Relaxed structures: CrPt3

In CrPt3, one Cr atom in 8 was replaced by Mg, Ga or Ge. All runs used one cell of 32 atoms, in which the atoms and the lattice relaxed.

Mg substituting for Cr in CrPt3 (Pm-3m), 1 in 8, spin-polarized, relaxed in r2SCAN:
{"group": "Pm-3m", "cell": {"a": 7.798}, "sites": [["Cr", "1b", 0.5, 0.5, 0.5], ["Cr", "3c", 0, 0.5, 0.5], ["Cr", "3d", 0, 0, 0.5], ["Mg", "1a", 0, 0, 0], ["Pt", "12i", 0, 0.2512, 0.2512], ["Pt", "12j", 0.2501, 0.2501, 0.5]]}

Mg substituting for Cr in CrPt3 (Pm-3m), 1 in 8, spin-polarized, relaxed in PBEsol:
{"group": "Pm-3m", "cell": {"a": 7.733}, "sites": [["Cr", "1b", 0.5, 0.5, 0.5], ["Cr", "3c", 0, 0.5, 0.5], ["Cr", "3d", 0, 0, 0.5], ["Mg", "1a", 0, 0, 0], ["Pt", "12i", 0, 0.2526, 0.2526], ["Pt", "12j", 0.2505, 0.2505, 0.5]]}

Mg substituting for Cr in CrPt3 (Pm-3m), 1 in 8, spin-polarized, relaxed in HSE06:
{"group": "Pm-3m", "cell": {"a": 7.805}, "sites": [["Cr", "1b", 0.5, 0.5, 0.5], ["Cr", "3c", 0, 0.5, 0.5], ["Cr", "3d", 0, 0, 0.5], ["Mg", "1a", 0, 0, 0], ["Pt", "12i", 0, 0.2518, 0.2518], ["Pt", "12j", 0.2513, 0.2513, 0.5]]}

Mg substituting for Cr in CrPt3 (Pm-3m), 1 in 8, spin-polarized, relaxed in HSEsol:
{"group": "Pm-3m", "cell": {"a": 7.735}, "sites": [["Cr", "1b", 0.5, 0.5, 0.5], ["Cr", "3c", 0, 0.5, 0.5], ["Cr", "3d", 0, 0, 0.5], ["Mg", "1a", 0, 0, 0], ["Pt", "12i", 0, 0.2518, 0.2518], ["Pt", "12j", 0.2512, 0.2512, 0.5]]}

Ga substituting for Cr in CrPt3 (Pm-3m), 1 in 8, spin-polarized, relaxed in r2SCAN:
{"group": "Pm-3m", "cell": {"a": 7.796}, "sites": [["Cr", "1b", 0.5, 0.5, 0.5], ["Cr", "3c", 0, 0.5, 0.5], ["Cr", "3d", 0, 0, 0.5], ["Ga", "1a", 0, 0, 0], ["Pt", "12i", 0, 0.2503, 0.2503], ["Pt", "12j", 0.25, 0.25, 0.5]]}

Ga substituting for Cr in CrPt3 (Pm-3m), 1 in 8, spin-polarized, relaxed in PBEsol:
{"group": "Pm-3m", "cell": {"a": 7.732}, "sites": [["Cr", "1b", 0.5, 0.5, 0.5], ["Cr", "3c", 0, 0.5, 0.5], ["Cr", "3d", 0, 0, 0.5], ["Ga", "1a", 0, 0, 0], ["Pt", "12i", 0, 0.2517, 0.2517], ["Pt", "12j", 0.2504, 0.2504, 0.5]]}

Ga substituting for Cr in CrPt3 (Pm-3m), 1 in 8, spin-polarized, relaxed in HSE06:
{"group": "Pm-3m", "cell": {"a": 7.797}, "sites": [["Cr", "1b", 0.5, 0.5, 0.5], ["Cr", "3c", 0, 0.5, 0.5], ["Cr", "3d", 0, 0, 0.5], ["Ga", "1a", 0, 0, 0], ["Pt", "12i", 0, 0.2492, 0.2492], ["Pt", "12j", 0.2506, 0.2506, 0.5]]}

Ga substituting for Cr in CrPt3 (Pm-3m), 1 in 8, spin-polarized, relaxed in HSEsol:
{"group": "Pm-3m", "cell": {"a": 7.728}, "sites": [["Cr", "1b", 0.5, 0.5, 0.5], ["Cr", "3c", 0, 0.5, 0.5], ["Cr", "3d", 0, 0, 0.5], ["Ga", "1a", 0, 0, 0], ["Pt", "12i", 0, 0.2495, 0.2495], ["Pt", "12j", 0.2505, 0.2505, 0.5]]}

Ge substituting for Cr in CrPt3 (Pm-3m), 1 in 8, spin-polarized, relaxed in r2SCAN:
{"group": "Pm-3m", "cell": {"a": 7.801}, "sites": [["Cr", "1b", 0.5, 0.5, 0.5], ["Cr", "3c", 0, 0.5, 0.5], ["Cr", "3d", 0, 0, 0.5], ["Ge", "1a", 0, 0, 0], ["Pt", "12i", 0, 0.2508, 0.2508], ["Pt", "12j", 0.2502, 0.2502, 0.5]]}

Ge substituting for Cr in CrPt3 (Pm-3m), 1 in 8, spin-polarized, relaxed in PBEsol:
{"group": "Pm-3m", "cell": {"a": 7.739}, "sites": [["Cr", "1b", 0.5, 0.5, 0.5], ["Cr", "3c", 0, 0.5, 0.5], ["Cr", "3d", 0, 0, 0.5], ["Ge", "1a", 0, 0, 0], ["Pt", "12i", 0, 0.2519, 0.2519], ["Pt", "12j", 0.2505, 0.2505, 0.5]]}

Ge substituting for Cr in CrPt3 (Pm-3m), 1 in 8, spin-polarized, relaxed in HSE06:
{"group": "Pm-3m", "cell": {"a": 7.8}, "sites": [["Cr", "1b", 0.5, 0.5, 0.5], ["Cr", "3c", 0, 0.5, 0.5], ["Cr", "3d", 0, 0, 0.5], ["Ge", "1a", 0, 0, 0], ["Pt", "12i", 0, 0.2495, 0.2495], ["Pt", "12j", 0.2505, 0.2505, 0.5]]}

Ge substituting for Cr in CrPt3 (Pm-3m), 1 in 8, spin-polarized, relaxed in HSEsol:
{"group": "Pm-3m", "cell": {"a": 7.734}, "sites": [["Cr", "1b", 0.5, 0.5, 0.5], ["Cr", "3c", 0, 0.5, 0.5], ["Cr", "3d", 0, 0, 0.5], ["Ge", "1a", 0, 0, 0], ["Pt", "12i", 0, 0.2497, 0.2497], ["Pt", "12j", 0.2506, 0.2506, 0.5]]}
